Relaxed structures: PdNi3Se6

One point defect at a time was put into PdNi3Se6: Ni vacancy (site 3 of 3); Pd-on-Ni antisite (site 3 of 3); Se vacancy (site 2 of 2). The perfect cell has 30 atoms. Its lattice was held, and the atoms relaxed.

A neutral Ni vacancy (site 3 of 3) in PdNi3Se6 (R3), 30-atom cell, relaxed in r2SCAN:
29
Lattice="3.1028 5.3742 0 3.1028 -5.3742 0 0 0 -16.2561" pbc="T T T"
Se 4.058 -3.479 -15.094
Se 1.163 -1.774 -15.094
Se 4.087 -0.12 -15.094
Ni 3.103 1.791 -13.985
Ni 3.103 -1.791 -13.574
Se 2.19 0.138 -12.451
Se 4.991 1.827 -12.451
Se 2.128 3.408 -12.451
Pd 0 0 -11.159
Ni 3.103 1.791 -10.915
Se 4.202 0.124 -9.623
Se 1.109 1.673 -9.623
Se 3.997 3.577 -9.623
Ni 3.103 -1.791 -8.651
Se 2.277 -3.431 -7.058
Se 4.935 -1.687 -7.058
Se 2.096 -0.256 -7.058
Pd 3.103 1.791 -5.985
Ni 3.103 -1.791 -5.511
Se 4.071 0.104 -4.318
Se 1.157 1.796 -4.318
Se 4.08 3.474 -4.318
Ni 0 0 -3.205
Ni 3.103 1.791 -2.804
Se 1.848 0.085 -1.648
Se 5.208 1.558 -1.648
Se 2.253 3.731 -1.648
Pd 3.103 -1.791 -0.507
Ni 0 0 -0.026

A neutral Ni vacancy (site 3 of 3) in PdNi3Se6 (R3), 30-atom cell, relaxed in PBEsol:
29
Lattice="3.0952 5.361 0 3.0952 -5.361 0 0 0 -15.7962" pbc="T T T"
Ni 0 0 -15.79
Se 4.046 -3.471 -14.661
Se 1.161 -1.768 -14.661
Se 4.079 -0.122 -14.661
Ni 3.095 1.787 -13.6
Ni 3.095 -1.787 -13.155
Se 2.189 0.137 -12.077
Se 4.978 1.827 -12.077
Se 2.119 3.397 -12.077
Pd 0 0 -10.812
Ni 3.095 1.787 -10.548
Se 4.19 0.124 -9.296
Se 1.108 1.671 -9.296
Se 3.988 3.567 -9.296
Ni 3.095 -1.787 -8.384
Se 2.267 -3.501 -6.893
Se 4.994 -1.647 -6.893
Se 2.025 -0.213 -6.893
Pd 3.095 1.787 -5.839
Ni 3.095 -1.787 -5.407
Se 4.051 0.081 -4.224
Se 1.14 1.813 -4.224
Se 4.095 3.468 -4.224
Ni 0 0 -3.176
Ni 3.095 1.787 -2.731
Se 1.836 0.091 -1.618
Se 5.194 1.544 -1.618
Se 2.256 3.726 -1.618
Pd 3.095 -1.787 -0.527

A neutral Pd-on-Ni antisite (site 3 of 3) in PdNi3Se6 (R3), 30-atom cell, relaxed in r2SCAN:
30
Lattice="3.1028 5.3742 0 3.1028 -5.3742 0 0 0 -16.2561" pbc="T T T"
Se 4.058 -3.492 -15.113
Se 1.152 -1.769 -15.113
Se 4.098 -0.113 -15.113
Ni 3.103 1.791 -14.045
Ni 3.103 -1.791 -13.628
Se 2.236 0.144 -12.512
Se 4.962 1.865 -12.512
Se 2.11 3.365 -12.512
Pd 0 0 -11.371
Ni 3.103 1.791 -10.93
Se 4.209 0.007 -9.771
Se 1.004 1.725 -9.771
Se 4.095 3.642 -9.771
Ni 3.103 -1.791 -8.626
Pd 0 0 -8.17
Se 2.207 -3.351 -7.005
Se 4.901 -1.787 -7.005
Se 2.2 -0.236 -7.005
Pd 3.103 1.791 -5.856
Ni 3.103 -1.791 -5.375
Se 4.066 0.092 -4.218
Se 1.149 1.807 -4.218
Se 4.093 3.475 -4.218
Ni 0 0 -3.139
Ni 3.103 1.791 -2.737
Se 1.857 0.083 -1.608
Se 5.205 1.567 -1.608
Se 2.247 3.724 -1.608
Pd 3.103 -1.791 -0.493
Ni 0 0 -0.016

A neutral Pd-on-Ni antisite (site 3 of 3) in PdNi3Se6 (R3), 30-atom cell, relaxed in PBEsol:
30
Lattice="3.0952 5.361 0 3.0952 -5.361 0 0 0 -15.7962" pbc="T T T"
Ni 0 0 -15.781
Se 4.051 -3.492 -14.684
Se 1.141 -1.762 -14.684
Se 4.094 -0.107 -14.684
Ni 3.095 1.787 -13.676
Ni 3.095 -1.787 -13.234
Se 2.237 0.139 -12.162
Se 4.951 1.868 -12.162
Se 2.097 3.354 -12.162
Pd 0 0 -11.081
Ni 3.095 1.787 -10.599
Se 4.199 0.008 -9.503
Se 1.002 1.72 -9.503
Se 4.084 3.633 -9.503
Ni 3.095 -1.787 -8.425
Pd 0 0 -7.922
Se 2.207 -3.333 -6.807
Se 4.878 -1.783 -6.807
Se 2.201 -0.245 -6.807
Pd 3.095 1.787 -5.708
Ni 3.095 -1.787 -5.18
Se 4.055 0.09 -4.089
Se 1.145 1.805 -4.089
Se 4.085 3.467 -4.089
Ni 0 0 -3.07
Ni 3.095 1.787 -2.635
Se 1.853 0.088 -1.556
Se 5.187 1.56 -1.556
Se 2.246 3.712 -1.556
Pd 3.095 -1.787 -0.496

A neutral Se vacancy (site 2 of 2) in PdNi3Se6 (R3), 30-atom cell, relaxed in r2SCAN:
29
Lattice="3.1028 5.3742 0 3.1028 -5.3742 0 0 0 -16.2561" pbc="T T T"
Se 4.04 -3.481 -15.098
Se 1.142 -1.772 -15.103
Se 4.076 -0.13 -15.1
Ni 3.086 1.797 -13.998
Ni 3.098 -1.783 -13.58
Se 2.239 0.162 -12.421
Se 4.948 1.874 -12.444
Se 2.119 3.384 -12.436
Pd 3.097 -5.349 -11.26
Ni 3.116 1.829 -10.824
Se 1.055 1.796 -9.641
Se 4.019 3.702 -9.607
Se 4.301 0.011 -9.538
Ni 3.072 -1.762 -8.6
Ni 0.09 0.069 -8.234
Se 2.284 -3.423 -7.068
Se 2.149 -0.229 -7.036
Pd 3.106 1.802 -5.963
Ni 3.049 -1.844 -5.418
Se 1.174 1.811 -4.381
Se 4.105 -0.007 -4.333
Se 4.039 3.435 -4.334
Ni 3.09 5.323 -3.208
Ni 3.094 1.752 -2.836
Se 1.837 0.066 -1.66
Se 5.2 1.545 -1.675
Se 2.24 3.696 -1.667
Pd 3.089 -1.804 -0.513
Ni 6.181 -0.015 -0.036

A neutral Se vacancy (site 2 of 2) in PdNi3Se6 (R3), 30-atom cell, relaxed in PBEsol:
29
Lattice="3.0952 5.361 0 3.0952 -5.361 0 0 0 -15.7962" pbc="T T T"
Se 4.035 -3.471 -14.677
Se 1.144 -1.766 -14.672
Se 4.076 -0.136 -14.664
Ni 3.082 1.787 -13.634
Ni 3.099 -1.788 -13.166
Se 2.24 0.152 -12.068
Se 4.94 1.855 -12.091
Se 2.114 3.35 -12.066
Pd 3.098 -5.354 -10.948
Ni 3.126 1.783 -10.475
Se 1.052 1.771 -9.359
Se 4.276 -0.007 -9.265
Se 4.007 3.655 -9.309
Ni 3.067 -1.774 -8.352
Ni 0.065 0.048 -7.987
Se 2.259 -3.437 -6.861
Se 2.118 -0.214 -6.846
Pd 3.08 1.812 -5.818
Ni 3.045 -1.817 -5.281
Se 1.162 1.839 -4.251
Se 4.086 0.02 -4.224
Se 4.035 3.457 -4.232
Ni 3.097 5.352 -3.162
Ni 3.095 1.765 -2.747
Se 1.833 0.088 -1.613
Se 5.185 1.545 -1.624
Se 2.242 3.71 -1.639
Pd 3.087 -1.791 -0.528
Ni 6.17 -0.012 -0.004
